Crystal record: Hf2Zr2C3S (Cmmm)

Hf2Zr2C3S was built from Hf4C3O (Cmmm) by replacing O by S, then making a 1 + 1 superlattice of Hf and Zr (001) planes ({110} on the underlying cubic axes).

The geometry is from r2SCAN (VASP, 520 eV cutoff) under symmetry constraints. Single-point runs followed with the hybrid HSE06 (VASP). Values from PBEsol (VASP) and the machine-learned potential SevenNet-0 follow a separate relaxation.

Computing times, on virtual CPUs of a shared AMD EPYC server
Method | k-points | One run
r2SCAN (VASP) | 10×6×6 | not given
r2SCAN (GPAW) | 10×6×6 | 2.6 min on 8 CPUs
PBEsol (VASP) | 10×6×6 | not given
mBEEF (VASP) | 10×6×6 | not given
revTPSS (VASP) | 10×6×6 | not given
HSE06 (VASP) | 10×6×6 | not given
SevenNet-0 | n/a | under 1 s on 1 CPU
One run is the wall time to compute the 8-atom cell from scratch, at fixed geometry with those k-points, plus any analysis of its bands, orbitals and charges, which differs between methods. HSE06 (VASP) takes its exact exchange from every second k-point along each axis.

The formation energy's elemental references include diamond-cubic C and the S8 molecule. HSE06 tends to make a metal's bands too wide and its moments too large, so a GGA is often nearer to measurement. The density of states is a broadened average over interpolated bands, and can be 20% or more from the value at the Fermi level itself.

Formation energy (eV/atom): r2SCAN gives −1.229, PBEsol gives −1.112, SevenNet-0 gives −1.115
Volume per atom (Å³): r2SCAN gives 13.92, PBEsol gives 13.60, SevenNet-0 gives 13.92
Bulk modulus (GPa): SevenNet-0 gives 233
Density of states within 0.4 eV of E_F (states/eV per atom): r2SCAN gives 0.25, HSE06 gives 0.20, PBEsol gives 0.27

It has no band gap in r2SCAN, and the states at the Fermi level are mainly Zr d and Hf d. It has none in HSE06 either.

At 0 K, SevenNet-0 finds no imaginary vibration in a supercell of 16 atoms.

The crystal is orthorhombic (Cmmm). Its primitive cell in extended XYZ format, in Å:
8
Lattice="0 0 3.3736 5.9072 0.0017 0 -1.9121 5.5891 0" pbc="T T T"
C 1.998 2.795 1.687
C -0.956 2.795 0
C 2.954 0.001 0
S 0 0 1.687
Zr 2.888 4.042 0
Zr 1.107 1.549 0
Hf 0.134 4.127 1.687
Hf 3.861 1.464 1.687